Relaxed structures: ZrCl4

A uniaxial stress strained ZrCl4 along [100]. Positive strain is tensile. The atoms and the rest of the lattice relaxed, so that the only stress is the imposed one.

ZrCl4 (P2/c), -2.4% uniaxial strain along [100], relaxed in PBE+D3(BJ) (VASP):
{"group": "P2/c", "cell": {"a": 6.173, "b": 7.474, "c": 6.185, "beta": 106.61}, "sites": [["Cl", "4g", 0.2327, 0.1072, 0.9875], ["Cl", "4g", 0.2573, 0.3644, 0.4762], ["Zr", "2e", 0, 0.1661, 0.25]]}

ZrCl4 (P2/c), -2.4% uniaxial strain along [100], relaxed in LDA (CP2K):
{"group": "P2/c", "cell": {"a": 5.949, "b": 7.198, "c": 6.019, "beta": 107.27}, "sites": [["Cl", "4g", 0.2404, 0.11, 0.988], ["Cl", "4g", 0.2634, 0.3713, 0.4876], ["Zr", "2e", 0, 0.169, 0.25]]}

ZrCl4 (P2/c), -1.2% uniaxial strain along [100], relaxed in PBE+D3(BJ) (VASP):
{"group": "P2/c", "cell": {"a": 6.249, "b": 7.438, "c": 6.199, "beta": 107.93}, "sites": [["Cl", "4g", 0.2316, 0.1079, 0.9931], ["Cl", "4g", 0.2571, 0.3653, 0.481], ["Zr", "2e", 0, 0.1663, 0.25]]}

ZrCl4 (P2/c), -1.2% uniaxial strain along [100], relaxed in LDA (CP2K):
{"group": "P2/c", "cell": {"a": 6.023, "b": 7.159, "c": 6.03, "beta": 108.24}, "sites": [["Cl", "4g", 0.2389, 0.1106, 0.9922], ["Cl", "4g", 0.2632, 0.3724, 0.4905], ["Zr", "2e", 0, 0.1693, 0.25]]}

ZrCl4 (P2/c), +1.2% uniaxial strain along [100], relaxed in PBE+D3(BJ) (VASP):
{"group": "P2/c", "cell": {"a": 6.401, "b": 7.379, "c": 6.218, "beta": 109.42}, "sites": [["Cl", "4g", 0.228, 0.109, 0.9991], ["Cl", "4g", 0.2558, 0.3667, 0.4854], ["Zr", "2e", 0, 0.1667, 0.25]]}

ZrCl4 (P2/c), +1.2% uniaxial strain along [100], relaxed in LDA (CP2K):
{"group": "P2/c", "cell": {"a": 6.17, "b": 7.094, "c": 6.048, "beta": 109.7}, "sites": [["Cl", "4g", 0.2353, 0.1118, 0.9984], ["Cl", "4g", 0.2625, 0.3743, 0.4942], ["Zr", "2e", 0, 0.17, 0.25]]}

ZrCl4 (P2/c), +2.4% uniaxial strain along [100], relaxed in PBE+D3(BJ) (VASP):
{"group": "P2/c", "cell": {"a": 6.477, "b": 7.354, "c": 6.226, "beta": 110.14}, "sites": [["Cl", "4g", 0.2262, 0.1095, 0.0021], ["Cl", "4g", 0.2551, 0.3674, 0.4877], ["Zr", "2e", 0, 0.1669, 0.25]]}

ZrCl4 (P2/c), +2.4% uniaxial strain along [100], relaxed in LDA (CP2K):
{"group": "P2/c", "cell": {"a": 6.243, "b": 7.067, "c": 6.056, "beta": 110.33}, "sites": [["Cl", "4g", 0.2333, 0.1123, 0.001], ["Cl", "4g", 0.262, 0.3751, 0.4957], ["Zr", "2e", 0, 0.1703, 0.25]]}

ZrCl4 (P2/c), +2.4% uniaxial strain along [100], other dimensions held, relaxed in PBE+D3(BJ) (VASP):
{"group": "P2/c", "cell": {"a": 6.477, "b": 7.407, "c": 6.224, "beta": 109.08}, "sites": [["Cl", "4g", 0.225, 0.1084, 0.998], ["Cl", "4g", 0.2533, 0.3655, 0.4829], ["Zr", "2e", 0, 0.1663, 0.25]]}

ZrCl4 (P2/c), +2.4% uniaxial strain along [100], other dimensions held, relaxed in LDA (CP2K):
{"group": "P2/c", "cell": {"a": 6.242, "b": 7.124, "c": 6.054, "beta": 109.42}, "sites": [["Cl", "4g", 0.2322, 0.1111, 0.9975], ["Cl", "4g", 0.2604, 0.3729, 0.4917], ["Zr", "2e", 0, 0.1697, 0.25]]}
